Relaxed structures: CsCNSe

Films of CsCNSe with (100) faces were cut to different thicknesses. Each has the bulk's composition, and bare surfaces. The in-plane lattice was held at the bulk's, and all atoms relaxed.

CsCNSe (Pnma), relaxed in HSE06 (VASP):
{"group": "Pnma", "cell": {"a": 8.33, "b": 6.598, "c": 8.608}, "sites": [["C", "4c", 0.1916, 0.25, 0.4454], ["Cs", "4c", 0.1825, 0.25, 0.8905], ["N", "4c", 0.1982, 0.75, 0.0304], ["Se", "4c", 0.0268, 0.25, 0.3119]]}

CsCNSe (Pnma), relaxed in PBEsol (Quantum ESPRESSO):
{"group": "Pnma", "cell": {"a": 8.061, "b": 6.348, "c": 8.407}, "sites": [["C", "4c", 0.186, 0.25, 0.4415], ["Cs", "4c", 0.1828, 0.25, 0.8867], ["N", "4c", 0.1986, 0.75, 0.0295], ["Se", "4c", 0.0174, 0.25, 0.3035]]}

The (100) surface of CsCNSe (Pnma), 4.0 Å film, relaxed in HSE06 (VASP):
8
Lattice="6.5987 0 0 0 8.6105 0 0 0 16.7488" pbc="T T F"
Se 1.65 2.11 6.414
C 1.65 0.492 7.182
N 1.65 8.042 7.683
Cs 4.949 0.884 7.879
Cs 1.65 5.19 8.87
N 4.949 3.736 9.066
C 4.949 4.797 9.567
Se 4.949 6.415 10.335

The (100) surface of CsCNSe (Pnma), 4.0 Å film, relaxed in PBEsol (Quantum ESPRESSO):
8
Lattice="6.348 0 0 0 8.4071 0 0 0 16.7488" pbc="T T F"
Se 1.587 2.1 6.376
C 1.587 0.496 7.158
N 1.587 7.836 7.68
Cs 4.761 0.823 7.936
Cs 1.587 5.026 8.812
N 4.761 3.633 9.069
C 4.761 4.7 9.591
Se 4.761 6.304 10.373

The (100) surface of CsCNSe (Pnma), 4.0 Å film, relaxed in r2SCAN (VASP):
8
Lattice="6.4253 0 0 0 8.5707 0 0 0 16.7488" pbc="T T F"
Se 1.606 2.101 6.329
C 1.606 0.509 7.136
N 1.606 8.03 7.677
Cs 4.819 0.834 7.986
Cs 1.606 5.12 8.763
N 4.819 3.744 9.072
C 4.819 4.795 9.612
Se 4.819 6.387 10.42

The (100) surface of CsCNSe (Pnma), 8.1 Å film, relaxed in HSE06 (VASP):
16
Lattice="6.5987 0 0 0 8.6105 0 0 0 20.7788" pbc="T T F"
Se 1.65 1.194 6.503
Cs 1.65 4.889 7.791
C 1.65 0.069 7.891
N 4.949 4.211 8.026
Cs 4.949 1.073 8.757
N 1.65 7.935 8.801
C 4.949 4.978 8.914
Se 4.949 6.167 10.254
Se 1.65 2.443 10.525
C 1.65 3.633 11.865
N 4.949 0.675 11.978
Cs 1.65 7.537 12.022
N 1.65 4.4 12.753
C 4.949 8.542 12.888
Cs 4.949 3.722 12.988
Se 4.949 7.416 14.276

The (100) surface of CsCNSe (Pnma), 8.1 Å film, relaxed in PBEsol (Quantum ESPRESSO):
16
Lattice="6.348 0 0 0 8.4071 0 0 0 20.7788" pbc="T T F"
Se 1.587 1.275 6.534
C 1.587 0.16 7.923
Cs 1.587 4.844 7.901
N 4.761 4.079 8.102
Cs 4.761 1.042 8.781
N 1.587 7.822 8.852
C 4.761 4.864 8.994
Se 4.761 6.08 10.306
Se 1.587 2.327 10.472
C 1.587 3.543 11.785
N 4.761 0.585 11.927
Cs 1.587 7.365 11.997
N 1.587 4.328 12.677
Cs 4.761 3.563 12.878
C 4.761 8.247 12.856
Se 4.761 7.132 14.245

The (100) surface of CsCNSe (Pnma), 8.1 Å film, relaxed in r2SCAN (VASP):
16
Lattice="6.4253 0 0 0 8.5707 0 0 0 20.7788" pbc="T T F"
Se 1.606 1.26 6.465
Cs 1.606 4.976 7.799
C 1.606 0.172 7.876
N 4.819 4.15 8.031
Cs 4.819 1.048 8.778
N 1.606 8.023 8.815
C 4.819 4.909 8.935
Se 4.819 6.102 10.268
Se 1.606 2.468 10.511
C 1.606 3.661 11.844
N 4.819 0.548 11.964
Cs 1.606 7.523 12.001
N 1.606 4.421 12.748
C 4.819 8.398 12.903
Cs 4.819 3.594 12.98
Se 4.819 7.31 14.314

The (100) surface of CsCNSe (Pnma), 12.1 Å film, relaxed in HSE06 (VASP):
24
Lattice="6.5987 0 0 0 8.6105 0 0 0 24.8088" pbc="T T F"
Se 1.65 1.391 6.411
C 1.65 0.282 7.809
Cs 1.65 5.068 7.757
N 4.949 4.175 7.869
Cs 4.949 1.099 8.677
N 1.65 8.158 8.727
C 4.949 4.943 8.757
Se 4.949 6.133 10.097
Se 1.65 2.726 10.579
C 1.65 3.906 11.93
Cs 1.65 7.743 11.878
N 4.949 0.346 11.974
N 1.65 4.652 12.835
Cs 4.949 3.437 12.931
C 4.949 8.211 12.879
Se 4.949 7.032 14.23
Se 1.65 1.828 14.712
C 1.65 0.637 16.051
N 4.949 3.853 16.081
Cs 1.65 5.405 16.132
N 1.65 8.481 16.94
C 4.949 4.587 17
Cs 4.949 0.762 17.052
Se 4.949 5.697 18.398

The (100) surface of CsCNSe (Pnma), 12.1 Å film, relaxed in PBEsol (Quantum ESPRESSO):
24
Lattice="6.348 0 0 0 8.4071 0 0 0 24.8088" pbc="T T F"
Se 1.587 1.45 6.516
C 1.587 0.341 7.905
Cs 1.587 4.997 7.903
N 4.761 4.06 8.009
Cs 4.761 1.073 8.817
N 1.587 8.003 8.835
C 4.761 4.826 8.918
Se 4.761 6.015 10.255
Se 1.587 2.559 10.551
C 1.587 3.749 11.888
Cs 1.587 7.51 11.902
N 4.761 0.3 12.003
N 1.587 4.504 12.805
Cs 4.761 3.306 12.906
C 4.761 7.953 12.921
Se 4.761 6.763 14.257
Se 1.587 1.811 14.554
C 1.587 0.622 15.891
N 4.761 3.8 15.974
Cs 1.587 5.277 15.992
N 1.587 8.264 16.8
Cs 4.761 0.794 16.906
C 4.761 4.544 16.904
Se 4.761 5.654 18.293

The (100) surface of CsCNSe (Pnma), 12.1 Å film, relaxed in r2SCAN (VASP):
24
Lattice="6.4253 0 0 0 8.5707 0 0 0 24.8088" pbc="T T F"
Se 1.606 1.428 6.413
C 1.606 0.334 7.816
Cs 1.606 5.108 7.759
N 4.819 4.162 7.922
Cs 4.819 1.099 8.775
C 4.819 4.909 8.836
N 1.606 8.179 8.751
Se 4.819 6.08 10.188
Se 1.606 2.664 10.53
C 1.606 3.843 11.876
Cs 1.606 7.653 11.872
N 4.819 0.299 12.014
N 1.606 4.584 12.794
Cs 4.819 3.367 12.937
C 4.819 8.129 12.933
Se 4.819 6.95 14.279
Se 1.606 1.795 14.62
C 1.606 0.624 15.973
Cs 1.606 5.384 16.034
N 4.819 3.893 16.058
N 1.606 8.447 16.887
Cs 4.819 0.823 17.05
C 4.819 4.619 16.993
Se 4.819 5.713 18.396
